Relaxed structures: MoRu5Al4

In MoRu5Al4, every Mo atom was replaced by Ti, Nb or Ta. Each began in the structure of MoRu5Al4, and the atoms and the lattice relaxed within its symmetry.

MoRu5Al4 (P4/mmm), relaxed in revTPSS (VASP):
{"group": "P4/mmm", "cell": {"a": 2.984, "c": 15.164}, "sites": [["Al", "2g", 0, 0, 0.2083], ["Al", "2g", 0, 0, 0.4017], ["Mo", "1a", 0, 0, 0], ["Ru", "1d", 0.5, 0.5, 0.5], ["Ru", "2h", 0.5, 0.5, 0.1054], ["Ru", "2h", 0.5, 0.5, 0.3027]]}

TiRu5Al4 (P4/mmm), relaxed in revTPSS (VASP):
{"group": "P4/mmm", "cell": {"a": 3.004, "c": 14.908}, "sites": [["Al", "2g", 0, 0, 0.2022], ["Al", "2g", 0, 0, 0.4006], ["Ru", "1d", 0.5, 0.5, 0.5], ["Ru", "2h", 0.5, 0.5, 0.1017], ["Ru", "2h", 0.5, 0.5, 0.3008], ["Ti", "1a", 0, 0, 0]]}

NbRu5Al4 (P4/mmm), relaxed in revTPSS (VASP):
{"group": "P4/mmm", "cell": {"a": 3.041, "c": 14.935}, "sites": [["Al", "2g", 0, 0, 0.2089], ["Al", "2g", 0, 0, 0.4018], ["Nb", "1a", 0, 0, 0], ["Ru", "1d", 0.5, 0.5, 0.5], ["Ru", "2h", 0.5, 0.5, 0.1048], ["Ru", "2h", 0.5, 0.5, 0.3026]]}

TaRu5Al4 (P4/mmm), relaxed in revTPSS (VASP):
{"group": "P4/mmm", "cell": {"a": 3.039, "c": 14.92}, "sites": [["Al", "2g", 0, 0, 0.2084], ["Al", "2g", 0, 0, 0.4015], ["Ru", "1d", 0.5, 0.5, 0.5], ["Ru", "2h", 0.5, 0.5, 0.1038], ["Ru", "2h", 0.5, 0.5, 0.3022], ["Ta", "1a", 0, 0, 0]]}
